Relaxed structures: CaCo4O8

In CaCo4O8, every Co atom was replaced by Mn, Fe or Ni. Each began in the structure of CaCo4O8, and the atoms and the lattice relaxed within its symmetry.

CaMn4O8 (R-3m), spin-polarized, relaxed in PBEsol (Quantum ESPRESSO):
{"group": "R-3m", "cell": {"a": 5.608, "c": 16.624}, "sites": [["Ca", "3b", 0, 0, 0.5], ["Mn", "3a", 0, 0, 0], ["Mn", "9e", 0, 0.5, 0], ["O", "6c", 0, 0, 0.274], ["O", "18h", 0.0026, 0.5013, 0.271]]}

CaFe4O8 (R-3m), spin-polarized, unstable to distortion according to a learned potential, relaxed in PBEsol (Quantum ESPRESSO):
{"group": "R-3m", "cell": {"a": 5.523, "c": 16.519}, "sites": [["Ca", "3b", 0, 0, 0.5], ["Fe", "3a", 0, 0, 0], ["Fe", "9e", 0, 0.5, 0], ["O", "6c", 0, 0, 0.2736], ["O", "18h", 0.0008, 0.5004, 0.2716]]}
